Relaxed structures: ZrSiP2

In ZrSiP2, every Zr atom was replaced by Ti, Hf or Ta. Each began in the structure of ZrSiP2, and the atoms and the lattice relaxed within its symmetry.

ZrSiP2 (Pm), relaxed in BEEF-vdW (VASP):
{"group": "Pm", "cell": {"a": 3.715, "b": 3.642, "c": 5.342, "beta": 110.17}, "sites": [["P", "1a", 0.2653, 0, 0.5827], ["P", "1b", 0.5785, 0.5, 0.1552], ["Si", "1b", 0.6553, 0.5, 0.5872], ["Zr", "1a", 0, 0, 0.9997]]}

ZrSiP2 (Pm), relaxed in rVV10 (VASP):
{"group": "Pm", "cell": {"a": 3.762, "b": 3.673, "c": 5.385, "beta": 110.06}, "sites": [["P", "1a", 0.2685, 0, 0.5834], ["P", "1b", 0.5776, 0.5, 0.1554], ["Si", "1b", 0.653, 0.5, 0.5868], ["Zr", "1a", 0, 0, 0.9992]]}

TiSiP2 (Pm), relaxed in BEEF-vdW (VASP):
{"group": "Pm", "cell": {"a": 3.54, "b": 3.518, "c": 5.148, "beta": 110.0}, "sites": [["P", "1a", 0.6706, 0, 0.4172], ["P", "1b", 0.4221, 0.5, 0.8531], ["Si", "1b", 0.0863, 0.5, 0.4015], ["Ti", "1a", 0.9953, 0, 0.0035]]}

TiSiP2 (Pm), relaxed in rVV10 (VASP):
{"group": "Pm", "cell": {"a": 3.594, "b": 3.548, "c": 5.202, "beta": 110.11}, "sites": [["P", "1a", 0.2573, 0, 0.5843], ["P", "1b", 0.57, 0.5, 0.1475], ["Si", "1b", 0.6785, 0.5, 0.5974], ["Ti", "1a", 0.9934, 0, 0.9956]]}

TiSiP2 (Pm), relaxed in r2SCAN (VASP):
{"group": "Pm", "cell": {"a": 3.546, "b": 3.508, "c": 5.17, "beta": 110.03}, "sites": [["P", "1a", 0.257, 0, 0.5861], ["P", "1b", 0.5702, 0.5, 0.1479], ["Si", "1b", 0.6792, 0.5, 0.5954], ["Ti", "1a", 0.9927, 0, 0.9954]]}

TiSiP2 (Pm), relaxed in HSE06 (our DFT code):
{"group": "Pm", "cell": {"a": 3.526, "b": 3.495, "c": 5.115, "beta": 110.08}, "sites": [["P", "1a", 0.6704, 0, 0.4168], ["P", "1b", 0.4234, 0.5, 0.853], ["Si", "1b", 0.0832, 0.5, 0.4012], ["Ti", "1a", 0.9973, 0, 0.0042]]}

HfSiP2 (Pm), relaxed in BEEF-vdW (VASP):
{"group": "Pm", "cell": {"a": 3.678, "b": 3.624, "c": 5.304, "beta": 110.03}, "sites": [["Hf", "1a", 0.9985, 0, 0.9995], ["P", "1a", 0.2632, 0, 0.5822], ["P", "1b", 0.5759, 0.5, 0.1538], ["Si", "1b", 0.6614, 0.5, 0.5894]]}

HfSiP2 (Pm), relaxed in rVV10 (VASP):
{"group": "Pm", "cell": {"a": 3.726, "b": 3.656, "c": 5.348, "beta": 109.92}, "sites": [["Hf", "1a", 0.9987, 0, 0.9988], ["P", "1a", 0.2665, 0, 0.583], ["P", "1b", 0.5752, 0.5, 0.154], ["Si", "1b", 0.6587, 0.5, 0.589]]}

HfSiP2 (Pm), relaxed in r2SCAN (VASP):
{"group": "Pm", "cell": {"a": 3.675, "b": 3.612, "c": 5.301, "beta": 109.9}, "sites": [["Hf", "1a", 0.9981, 0, 0.9985], ["P", "1a", 0.2663, 0, 0.5847], ["P", "1b", 0.5756, 0.5, 0.1539], ["Si", "1b", 0.6591, 0.5, 0.5876]]}

HfSiP2 (Pm), relaxed in HSE06 (our DFT code):
{"group": "Pm", "cell": {"a": 3.675, "b": 3.61, "c": 5.288, "beta": 110.04}, "sites": [["Hf", "1a", 0.9999, 0, 0.9997], ["P", "1a", 0.2637, 0, 0.5824], ["P", "1b", 0.5777, 0.5, 0.1543], ["Si", "1b", 0.6579, 0.5, 0.5884]]}

TiSiP2 (Pm), held on the lattice of ZrSiP2, relaxed in PBEsol (our DFT code):
{"group": "Pm", "cell": {"a": 3.65, "b": 3.621, "c": 5.277, "beta": 110.06}, "sites": [["P", "1a", 0.6727, 0, 0.4104], ["P", "1b", 0.4215, 0.5, 0.8539], ["Si", "1b", 0.081, 0.5, 0.4047], ["Ti", "1a", 0.9992, 0, 0.0062]]}

TiSiP2 (Pm), held on the lattice of ZrSiP2, relaxed in BEEF-vdW (VASP):
{"group": "Pm", "cell": {"a": 3.716, "b": 3.641, "c": 5.341, "beta": 110.17}, "sites": [["P", "1a", 0.271, 0, 0.5937], ["P", "1b", 0.5682, 0.5, 0.148], ["Si", "1b", 0.664, 0.5, 0.5914], ["Ti", "1a", 0.9959, 0, 0.9918]]}

TiSiP2 (Pm), held on the lattice of ZrSiP2, relaxed in rVV10 (VASP):
{"group": "Pm", "cell": {"a": 3.762, "b": 3.673, "c": 5.385, "beta": 110.05}, "sites": [["P", "1a", 0.274, 0, 0.5947], ["P", "1b", 0.5677, 0.5, 0.1483], ["Si", "1b", 0.6604, 0.5, 0.5905], ["Ti", "1a", 0.997, 0, 0.9912]]}

TiSiP2 (Pm), held on the lattice of ZrSiP2, relaxed in r2SCAN (VASP):
{"group": "Pm", "cell": {"a": 3.721, "b": 3.634, "c": 5.344, "beta": 110.04}, "sites": [["P", "1a", 0.2749, 0, 0.597], ["P", "1b", 0.5683, 0.5, 0.1487], ["Si", "1b", 0.6585, 0.5, 0.5883], ["Ti", "1a", 0.9975, 0, 0.9908]]}

TiSiP2 (Pm), held on the lattice of ZrSiP2, relaxed in HSE06 (our DFT code):
{"group": "Pm", "cell": {"a": 3.696, "b": 3.622, "c": 5.312, "beta": 110.2}, "sites": [["P", "1a", 0.2703, 0, 0.5945], ["P", "1b", 0.5686, 0.5, 0.1479], ["Si", "1b", 0.6622, 0.5, 0.5914], ["Ti", "1a", 0.998, 0, 0.9909]]}
